Relaxed structures: SiC

In SiC, one C atom in 15 (site 2 of 3) was replaced by As or Sn. All runs used one cell of 30 atoms, in which the atoms and the lattice relaxed.

SiC (C2), relaxed in PBE (VASP):
{"group": "C2", "cell": {"a": 4.286, "b": 14.11, "c": 2.939, "beta": 133.27}, "sites": [["C", "2a", 0, 0.982, 0], ["C", "2b", 0, 0.2611, 0.5], ["C", "2b", 0, 0.9189, 0.5], ["Si", "2a", 0, 0.341, 0], ["Si", "2a", 0, 0.687, 0], ["Si", "2b", 0, 0.56, 0.5]]}

As substituting for C (site 2 of 3) in SiC (C2), 1 in 15, relaxed in PBE (VASP):
30
Lattice="-6.2209 3.1261 0 -3.1106 -6.2518 0 4.6657 1.5628 6.9992" pbc="T T T"
Si -3.273 -4.662 0.82
Si -3.16 -1.584 0.832
Si -6.171 -1.542 0.832
Si -6.059 1.536 0.82
Si -3.11 1.563 0.815
Si -1.604 -4.654 2.499
Si -1.507 -1.598 2.499
Si -4.666 -1.563 2.615
Si -1.623 1.535 2.629
Si -4.598 1.592 2.629
C -1.555 -3.126 3.609
C -1.558 -0.039 3.637
C 1.558 0.039 3.637
C -4.623 -3.149 3.671
C -4.709 0.023 3.671
Si -3.129 -0.152 4.672
Si -3.092 3.278 4.672
Si -3.065 -3.176 4.75
Si -0.045 -3.076 4.75
Si 0 0 4.755
C -3.186 -1.625 5.859
C -0.299 -1.537 5.882
C 0.299 1.537 5.882
C 3.186 1.625 5.859
As -3.11 1.563 6.287
C -4.666 -1.563 6.727
C -1.766 -1.548 6.713
C 1.766 1.548 6.713
C 0.877 -1.544 6.875
C -0.877 1.544 6.875

Sn substituting for C (site 2 of 3) in SiC (C2), 1 in 15, relaxed in PBE (VASP):
30
Lattice="-6.1886 3.1568 0 -3.0926 -6.3092 0 4.6406 1.5762 7.0673" pbc="T T T"
Si -3.327 -4.712 0.843
Si -6.122 -1.6 0.843
Si -3.159 -1.552 0.843
Si -5.954 1.56 0.843
Si -3.094 1.578 0.766
Si -1.617 -4.688 2.506
Si -1.476 -1.621 2.506
Si -4.641 -1.576 2.641
Si -1.697 1.53 2.692
Si -4.491 1.627 2.692
C -1.546 -3.155 3.637
C -4.59 -3.175 3.68
C -1.541 -0.066 3.664
C -4.691 0.022 3.68
C 1.541 0.066 3.664
Si -3.116 -0.222 4.686
Si -3.072 3.378 4.686
Si -3.057 -3.227 4.793
Si -0.036 -3.082 4.793
Si 0 0 4.804
C 0.098 -4.632 5.906
C -3.191 -1.677 5.906
C -0.298 -1.538 5.939
C 0.298 1.538 5.939
Sn -3.094 1.578 6.375
C -1.779 -1.569 6.742
C 1.779 1.569 6.742
C -4.641 -1.576 6.781
C 0.782 -1.539 7.043
C -0.782 1.539 7.043
